Relaxed structures: CuAl2Se4

One point defect at a time was put into CuAl2Se4: Al vacancy; Se vacancy. The perfect cell has 28 atoms. Its lattice was held, and the atoms relaxed.

CuAl2Se4 (P-42m), relaxed in PBEsol (our DFT code):
{"group": "P-42m", "cell": {"a": 5.234, "c": 5.792}, "sites": [["Al", "2f", 0, 0.5, 0.5], ["Cu", "1a", 0, 0, 0], ["Se", "4n", 0.2649, 0.2649, 0.7633]]}

CuAl2Se4 (P-42m), relaxed in LDA (CP2K):
{"group": "P-42m", "cell": {"a": 5.195, "c": 5.746}, "sites": [["Al", "2f", 0, 0.5, 0.5], ["Cu", "1a", 0, 0, 0], ["Se", "4n", 0.2661, 0.2661, 0.7634]]}

A neutral Al vacancy in CuAl2Se4 (P-42m), 28-atom cell, relaxed in r2SCAN (our DFT code):
{"group": "I222", "cell": {"a": 10.59, "b": 10.59, "c": 11.678}, "sites": [["Al", "2a", 0, 0, 0], ["Al", "2c", 0, 0, 0.5], ["Al", "2d", 0, 0.5, 0], ["Al", "8k", 0.2499, 0.2398, 0.4904], ["Cu", "8k", 0.0013, 0.2368, 0.2569], ["Se", "8k", 0.0761, 0.3573, 0.5807], ["Se", "8k", 0.1283, 0.3755, 0.1292], ["Se", "8k", 0.1347, 0.1174, 0.8716], ["Se", "8k", 0.1401, 0.1002, 0.3638]]}

A neutral Al vacancy in CuAl2Se4 (P-42m), 28-atom cell, relaxed in PBEsol (our DFT code):
{"group": "I222", "cell": {"a": 10.467, "b": 10.467, "c": 11.585}, "sites": [["Al", "2a", 0, 0, 0], ["Al", "2c", 0, 0, 0.5], ["Al", "2d", 0, 0.5, 0], ["Al", "8k", 0.2498, 0.2604, 0.991], ["Cu", "8k", 0.0014, 0.2363, 0.2574], ["Se", "8k", 0.0755, 0.3595, 0.5822], ["Se", "8k", 0.1293, 0.3768, 0.1331], ["Se", "8k", 0.1363, 0.1158, 0.8682], ["Se", "8k", 0.1424, 0.098, 0.3611]]}

A neutral Al vacancy in CuAl2Se4 (P-42m), 28-atom cell, relaxed in LDA (CP2K):
{"group": "I222", "cell": {"a": 10.391, "b": 10.391, "c": 11.491}, "sites": [["Al", "2a", 0, 0, 0], ["Al", "2c", 0, 0, 0.5], ["Al", "2d", 0, 0.5, 0], ["Al", "8k", 0.2497, 0.2592, 0.9911], ["Cu", "8k", 0.001, 0.2377, 0.2567], ["Se", "8k", 0.0769, 0.3616, 0.5831], ["Se", "8k", 0.1302, 0.3774, 0.133], ["Se", "8k", 0.137, 0.1147, 0.8677], ["Se", "8k", 0.1423, 0.099, 0.3613]]}

A neutral Se vacancy in CuAl2Se4 (P-42m), 28-atom cell, relaxed in r2SCAN (our DFT code):
27
Lattice="5.2948 5.2948 5.8388 -5.2948 5.2948 -5.8388 -5.2948 -5.2948 5.8388" pbc="T T T"
Se -6.697 1.369 -1.483
Se -1.348 6.774 -1.35
Se -3.952 3.896 -1.33
Cu -5.308 0.037 -0.018
Se -3.896 1.382 1.387
Se -1.336 3.865 1.418
Se -1.25 -1.25 1.493
Al -5.295 2.642 2.843
Al -2.677 5.362 2.799
Al -2.654 0.041 2.912
Al 0.041 7.936 2.912
Al -7.489 -0.367 3.388
Al -0.367 3.101 3.388
Se -6.669 -3.872 4.303
Se -3.872 3.921 4.303
Se -3.926 -1.403 4.356
Se -1.398 1.343 4.509
Se 1.479 3.947 4.489
Cu -5.258 -0.013 5.821
Cu -0.068 -0.068 5.95
Se 1.419 1.419 7.125
Se -1.516 -1.516 7.239
Se -3.912 1.398 7.226
Se -1.43 3.959 7.257
Al 0.067 2.618 8.638
Al -2.653 0 8.681
Cu -0.269 -0.269 11.298

A neutral Se vacancy in CuAl2Se4 (P-42m), 28-atom cell, relaxed in PBEsol (our DFT code):
27
Lattice="5.2336 5.2336 5.7924 -5.2336 5.2336 -5.7924 -5.2336 -5.2336 5.7924" pbc="T T T"
Se -6.633 1.331 -1.46
Se -1.365 6.795 -1.304
Se -3.863 3.806 -1.235
Cu -0.072 5.201 -0.058
Se -3.864 1.344 1.307
Se -1.331 3.755 1.4
Se -1.23 -1.23 1.49
Al -2.654 5.311 2.711
Al -5.233 2.614 2.783
Al -2.626 0.08 2.905
Al 0.08 7.841 2.905
Al -7.204 -0.463 3.529
Al -0.463 3.263 3.529
Se -6.589 -3.807 4.265
Se -3.903 -1.399 4.332
Se -3.807 3.878 4.265
Se 1.562 3.868 4.488
Se -1.427 1.37 4.557
Cu -0.033 5.161 5.734
Cu -0.054 -0.054 5.9
Se 1.453 1.453 6.962
Se -1.512 -1.512 7.106
Se -3.89 1.369 7.099
Se -1.478 3.902 7.193
Al 0.077 2.579 8.504
Al -2.62 0.001 8.576
Cu -0.275 -0.275 11.202

A neutral Se vacancy in CuAl2Se4 (P-42m), 28-atom cell, relaxed in LDA (CP2K):
27
Lattice="5.1955 5.1955 5.7456 -5.1955 5.1955 -5.7456 -5.1955 -5.1955 5.7456" pbc="T T T"
Se -1.363 1.427 -1.494
Se -6.593 1.349 -1.435
Se -1.358 6.729 -1.294
Se -3.847 3.786 -1.239
Se -3.822 1.352 1.305
Se -1.327 3.738 1.371
Se -1.239 -1.239 1.457
Al -2.627 5.263 2.722
Al -5.194 2.6 2.774
Al -2.606 0.064 2.875
Al 0.064 7.785 2.875
Al -7.249 -0.398 3.416
Al -0.398 3.142 3.416
Se -3.847 -1.397 4.311
Se -3.768 3.832 4.251
Se -1.41 1.349 4.507
Se 1.534 3.838 4.452
Cu -5.235 -0.028 5.693
Cu -0.028 5.156 5.693
Cu -0.056 -0.056 5.87
Se 1.436 1.436 6.941
Se -1.51 -1.51 7.062
Se -3.844 1.373 7.05
Se -1.458 3.868 7.117
Al -2.596 0.002 8.52
Al 0.068 2.568 8.468
Cu -0.254 -0.254 11.122
